Relaxed structures: AlVO4

In AlVO4, every Al atom was replaced by Ga or In. Each began in the structure of AlVO4, and the atoms and the lattice relaxed within its symmetry.

GaVO4 (Cmmm), unstable to distortion according to a learned potential, relaxed in PBE (VASP):
{"group": "Cmmm", "cell": {"a": 6.357, "b": 6.704, "c": 2.883}, "sites": [["Ga", "2c", 0, 0.5, 0.5], ["O", "4g", 0.2045, 0.5, 0], ["O", "4j", 0, 0.1842, 0.5], ["V", "2a", 0, 0, 0]]}

InVO4 (Cmmm), unstable to distortion according to a learned potential, relaxed in PBE (VASP):
{"group": "Cmmm", "cell": {"a": 6.663, "b": 6.935, "c": 3.028}, "sites": [["In", "2c", 0, 0.5, 0.5], ["O", "4g", 0.2224, 0.5, 0], ["O", "4j", 0, 0.1752, 0.5], ["V", "2a", 0, 0, 0]]}

GaVO4 (Cmmm), held on the lattice of AlVO4, relaxed in PBE (VASP):
{"group": "Cmmm", "cell": {"a": 6.229, "b": 6.503, "c": 2.828}, "sites": [["Ga", "2c", 0, 0.5, 0.5], ["O", "4g", 0.2058, 0.5, 0], ["O", "4j", 0, 0.1893, 0.5], ["V", "2a", 0, 0, 0]]}
